Orthorhombic InGaSSe from first principles

The starting structure is that of InS (P2_1/c), with half of the In replaced by Ga and half of the S replaced by Se in one ordered arrangement.

We optimised the atoms and lattice with plane-wave PBEsol in GPAW, keeping the symmetry. We then ran the hybrid HSE06+D3(BJ) (VASP) and SCAN (VASP) on the result.

Computing times, on virtual CPUs of a shared Intel Xeon server
Method | k-points | One run
PBEsol (GPAW) | 7×3×6 | 1.7 min on 2 CPUs
SCAN (VASP) | 7×3×6 | not given
HSE06+D3(BJ) (VASP) | 4×2×3 | not given
One run is the wall time to compute the 8-atom cell from scratch, at fixed geometry with those k-points, plus any analysis of its bands, orbitals and charges, which differs between methods.

The formation energy's elemental references include the S8 molecule.

Property | Method and value
Band gap (eV) | PBEsol gives 0.89, HSE06+D3(BJ) gives 1.68, SCAN gives 1.23
Formation energy (eV/atom) | PBEsol gives −0.510
Volume per atom (Å³) | PBEsol gives 22.57
Bulk modulus (GPa) | PBEsol gives 36
Harmonic-mean electron mass (m_e) | PBEsol gives 0.211, SCAN gives 0.231
Harmonic-mean hole mass (m_e) | PBEsol gives 0.40, SCAN gives 0.43
Shear modulus (GPa) | PBEsol gives 24
Debye temperature from elasticity (K) | PBEsol gives 244
Highest TO phonon at Γ (cm⁻¹) | PBEsol gives 316

In PBEsol the gap is indirect; the valence edge is mainly S p and Se p. The machine-learned potential MACE-MPA-0 has no result, as it relaxes the parent to another structure.

At 0 K, PBEsol finds no imaginary vibration at the zone centre.

Orthorhombic, Pmn21 (No. 31), with a = 3.865 Å, b = 4.501 Å, c = 10.378 Å
S 2a (0, 0.209, 0.3527)
Ga 2a (0, 0.105, 0.8797)
Se 2a (0, 0.267, 0.6541)
In 2a (0, 0.334, 0.1135)